Relaxed structures: Pb4SnSe2Te3

Biaxial strain was applied to Pb4SnSe2Te3 in the (0001) plane. Positive strain is tensile. The atoms and the rest of the lattice relaxed, so that the only stress is the imposed one.

Pb4SnSe2Te3 (R3m), relaxed in HSEsol+SOC (doubtful: the cells may differ in a second way, such as a distortion that only some of them made, so their differences needn't come from the stated change):
{"group": "R3m", "cell": {"a": 4.416, "c": 54.202}, "sites": [["Pb", "3a", 0, 0, 0.1994], ["Pb", "3a", 0, 0, 0.3998], ["Pb", "3a", 0, 0, 0.595], ["Pb", "3a", 0, 0, 0.8038], ["Se", "3a", 0, 0, 0.5034], ["Se", "3a", 0, 0, 0.8993], ["Sn", "3a", 0, 0, 0.9977], ["Te", "3a", 0, 0, 0.1033], ["Te", "3a", 0, 0, 0.2992], ["Te", "3a", 0, 0, 0.699]]}

Pb4SnSe2Te3 (R3m), -1.5% biaxial strain in the (0001) plane, relaxed in r2SCAN:
{"group": "R3m", "cell": {"a": 4.427, "c": 55.893}, "sites": [["Pb", "3a", 0, 0, 0.2001], ["Pb", "3a", 0, 0, 0.4003], ["Pb", "3a", 0, 0, 0.5959], ["Pb", "3a", 0, 0, 0.8044], ["Se", "3a", 0, 0, 0.5026], ["Se", "3a", 0, 0, 0.8987], ["Sn", "3a", 0, 0, 0.9982], ["Te", "3a", 0, 0, 0.1026], ["Te", "3a", 0, 0, 0.2987], ["Te", "3a", 0, 0, 0.6985]]}

Pb4SnSe2Te3 (R3m), -1.5% biaxial strain in the (0001) plane, relaxed in PBEsol:
{"group": "R3m", "cell": {"a": 4.37, "c": 55.213}, "sites": [["Pb", "3a", 0, 0, 0.2002], ["Pb", "3a", 0, 0, 0.4005], ["Pb", "3a", 0, 0, 0.5959], ["Pb", "3a", 0, 0, 0.8046], ["Se", "3a", 0, 0, 0.5025], ["Se", "3a", 0, 0, 0.8985], ["Sn", "3a", 0, 0, 0.9983], ["Te", "3a", 0, 0, 0.1025], ["Te", "3a", 0, 0, 0.2986], ["Te", "3a", 0, 0, 0.6984]]}

Pb4SnSe2Te3 (R3m), -1.5% biaxial strain in the (0001) plane, relaxed in HSE06:
{"group": "R3m", "cell": {"a": 4.417, "c": 55.815}, "sites": [["Pb", "3a", 0, 0, 0.1959], ["Pb", "3a", 0, 0, 0.404], ["Pb", "3a", 0, 0, 0.5998], ["Pb", "3a", 0, 0, 0.8], ["Se", "3a", 0, 0, 0.1012], ["Se", "3a", 0, 0, 0.4975], ["Sn", "3a", 0, 0, 0.0018], ["Te", "3a", 0, 0, 0.3014], ["Te", "3a", 0, 0, 0.7011], ["Te", "3a", 0, 0, 0.8975]]}

Pb4SnSe2Te3 (R3m), -1.5% biaxial strain in the (0001) plane, relaxed in HSEsol+SOC:
{"group": "R3m", "cell": {"a": 4.349, "c": 55.23}, "sites": [["Pb", "3a", 0, 0, 0.2002], ["Pb", "3a", 0, 0, 0.4006], ["Pb", "3a", 0, 0, 0.5959], ["Pb", "3a", 0, 0, 0.8045], ["Se", "3a", 0, 0, 0.5024], ["Se", "3a", 0, 0, 0.8985], ["Sn", "3a", 0, 0, 0.9984], ["Te", "3a", 0, 0, 0.1025], ["Te", "3a", 0, 0, 0.2987], ["Te", "3a", 0, 0, 0.6983]]}

Pb4SnSe2Te3 (R3m), -3% biaxial strain in the (0001) plane, relaxed in r2SCAN:
{"group": "R3m", "cell": {"a": 4.36, "c": 56.746}, "sites": [["Pb", "3a", 0, 0, 0.2002], ["Pb", "3a", 0, 0, 0.4004], ["Pb", "3a", 0, 0, 0.5961], ["Pb", "3a", 0, 0, 0.8044], ["Se", "3a", 0, 0, 0.5024], ["Se", "3a", 0, 0, 0.8986], ["Sn", "3a", 0, 0, 0.9983], ["Te", "3a", 0, 0, 0.1024], ["Te", "3a", 0, 0, 0.2987], ["Te", "3a", 0, 0, 0.6984]]}

Pb4SnSe2Te3 (R3m), -3% biaxial strain in the (0001) plane, relaxed in PBEsol:
{"group": "R3m", "cell": {"a": 4.304, "c": 56.131}, "sites": [["Pb", "3a", 0, 0, 0.2003], ["Pb", "3a", 0, 0, 0.4005], ["Pb", "3a", 0, 0, 0.5961], ["Pb", "3a", 0, 0, 0.8045], ["Se", "3a", 0, 0, 0.5024], ["Se", "3a", 0, 0, 0.8985], ["Sn", "3a", 0, 0, 0.9983], ["Te", "3a", 0, 0, 0.1024], ["Te", "3a", 0, 0, 0.2986], ["Te", "3a", 0, 0, 0.6983]]}

Pb4SnSe2Te3 (R3m), -3% biaxial strain in the (0001) plane, relaxed in HSE06:
{"group": "R3m", "cell": {"a": 4.35, "c": 56.585}, "sites": [["Pb", "3a", 0, 0, 0.2001], ["Pb", "3a", 0, 0, 0.4002], ["Pb", "3a", 0, 0, 0.5962], ["Pb", "3a", 0, 0, 0.8041], ["Se", "3a", 0, 0, 0.5025], ["Se", "3a", 0, 0, 0.8988], ["Sn", "3a", 0, 0, 0.9983], ["Te", "3a", 0, 0, 0.1025], ["Te", "3a", 0, 0, 0.2989], ["Te", "3a", 0, 0, 0.6985]]}

Pb4SnSe2Te3 (R3m), -3% biaxial strain in the (0001) plane, relaxed in HSEsol+SOC:
{"group": "R3m", "cell": {"a": 4.283, "c": 55.917}, "sites": [["Pb", "3a", 0, 0, 0.1957], ["Pb", "3a", 0, 0, 0.4041], ["Pb", "3a", 0, 0, 0.5996], ["Pb", "3a", 0, 0, 0.7999], ["Se", "3a", 0, 0, 0.1013], ["Se", "3a", 0, 0, 0.4975], ["Sn", "3a", 0, 0, 0.0018], ["Te", "3a", 0, 0, 0.3016], ["Te", "3a", 0, 0, 0.7011], ["Te", "3a", 0, 0, 0.8975]]}

Pb4SnSe2Te3 (R3m), -4.5% biaxial strain in the (0001) plane, relaxed in r2SCAN:
{"group": "R3m", "cell": {"a": 4.292, "c": 57.683}, "sites": [["Pb", "3a", 0, 0, 0.1957], ["Pb", "3a", 0, 0, 0.4037], ["Pb", "3a", 0, 0, 0.5996], ["Pb", "3a", 0, 0, 0.7997], ["Se", "3a", 0, 0, 0.1014], ["Se", "3a", 0, 0, 0.4977], ["Sn", "3a", 0, 0, 0.0016], ["Te", "3a", 0, 0, 0.3017], ["Te", "3a", 0, 0, 0.7012], ["Te", "3a", 0, 0, 0.8977]]}

Pb4SnSe2Te3 (R3m), -4.5% biaxial strain in the (0001) plane, relaxed in PBEsol:
{"group": "R3m", "cell": {"a": 4.237, "c": 57.118}, "sites": [["Pb", "3a", 0, 0, 0.2003], ["Pb", "3a", 0, 0, 0.4005], ["Pb", "3a", 0, 0, 0.5962], ["Pb", "3a", 0, 0, 0.8044], ["Se", "3a", 0, 0, 0.5023], ["Se", "3a", 0, 0, 0.8985], ["Sn", "3a", 0, 0, 0.9984], ["Te", "3a", 0, 0, 0.1023], ["Te", "3a", 0, 0, 0.2987], ["Te", "3a", 0, 0, 0.6982]]}

Pb4SnSe2Te3 (R3m), -4.5% biaxial strain in the (0001) plane, relaxed in HSE06:
{"group": "R3m", "cell": {"a": 4.282, "c": 57.507}, "sites": [["Pb", "3a", 0, 0, 0.2002], ["Pb", "3a", 0, 0, 0.4004], ["Pb", "3a", 0, 0, 0.5964], ["Pb", "3a", 0, 0, 0.8042], ["Se", "3a", 0, 0, 0.5023], ["Se", "3a", 0, 0, 0.8987], ["Sn", "3a", 0, 0, 0.9984], ["Te", "3a", 0, 0, 0.1023], ["Te", "3a", 0, 0, 0.2988], ["Te", "3a", 0, 0, 0.6984]]}

Pb4SnSe2Te3 (R3m), -4.5% biaxial strain in the (0001) plane, relaxed in HSEsol+SOC:
{"group": "R3m", "cell": {"a": 4.217, "c": 56.836}, "sites": [["Pb", "3a", 0, 0, 0.2003], ["Pb", "3a", 0, 0, 0.4005], ["Pb", "3a", 0, 0, 0.5962], ["Pb", "3a", 0, 0, 0.8044], ["Se", "3a", 0, 0, 0.5024], ["Se", "3a", 0, 0, 0.8986], ["Sn", "3a", 0, 0, 0.9984], ["Te", "3a", 0, 0, 0.1023], ["Te", "3a", 0, 0, 0.2988], ["Te", "3a", 0, 0, 0.6982]]}

Pb4SnSe2Te3 (R3m), -4.5% biaxial strain in the (0001) plane, other dimensions held, relaxed in r2SCAN:
{"group": "R3m", "cell": {"a": 4.292, "c": 55.164}, "sites": [["Pb", "3a", 0, 0, 0.1954], ["Pb", "3a", 0, 0, 0.4039], ["Pb", "3a", 0, 0, 0.5995], ["Pb", "3a", 0, 0, 0.7997], ["Se", "3a", 0, 0, 0.1015], ["Se", "3a", 0, 0, 0.4976], ["Sn", "3a", 0, 0, 0.0017], ["Te", "3a", 0, 0, 0.3018], ["Te", "3a", 0, 0, 0.7014], ["Te", "3a", 0, 0, 0.8976]]}

Pb4SnSe2Te3 (R3m), -4.5% biaxial strain in the (0001) plane, other dimensions held, relaxed in PBEsol:
{"group": "R3m", "cell": {"a": 4.237, "c": 54.32}, "sites": [["Pb", "3a", 0, 0, 0.2003], ["Pb", "3a", 0, 0, 0.4005], ["Pb", "3a", 0, 0, 0.596], ["Pb", "3a", 0, 0, 0.8047], ["Se", "3a", 0, 0, 0.5025], ["Se", "3a", 0, 0, 0.8984], ["Sn", "3a", 0, 0, 0.9983], ["Te", "3a", 0, 0, 0.1025], ["Te", "3a", 0, 0, 0.2985], ["Te", "3a", 0, 0, 0.6982]]}

Pb4SnSe2Te3 (R3m), -4.5% biaxial strain in the (0001) plane, other dimensions held, relaxed in HSE06:
{"group": "R3m", "cell": {"a": 4.282, "c": 55.082}, "sites": [["Pb", "3a", 0, 0, 0.2003], ["Pb", "3a", 0, 0, 0.4004], ["Pb", "3a", 0, 0, 0.5962], ["Pb", "3a", 0, 0, 0.8045], ["Se", "3a", 0, 0, 0.5023], ["Se", "3a", 0, 0, 0.8985], ["Sn", "3a", 0, 0, 0.9984], ["Te", "3a", 0, 0, 0.1024], ["Te", "3a", 0, 0, 0.2987], ["Te", "3a", 0, 0, 0.6983]]}

Pb4SnSe2Te3 (R3m), -4.5% biaxial strain in the (0001) plane, other dimensions held, relaxed in HSEsol+SOC:
{"group": "R3m", "cell": {"a": 4.217, "c": 54.623}, "sites": [["Pb", "3a", 0, 0, 0.2003], ["Pb", "3a", 0, 0, 0.4006], ["Pb", "3a", 0, 0, 0.596], ["Pb", "3a", 0, 0, 0.8046], ["Se", "3a", 0, 0, 0.5024], ["Se", "3a", 0, 0, 0.8984], ["Sn", "3a", 0, 0, 0.9983], ["Te", "3a", 0, 0, 0.1024], ["Te", "3a", 0, 0, 0.2986], ["Te", "3a", 0, 0, 0.6981]]}
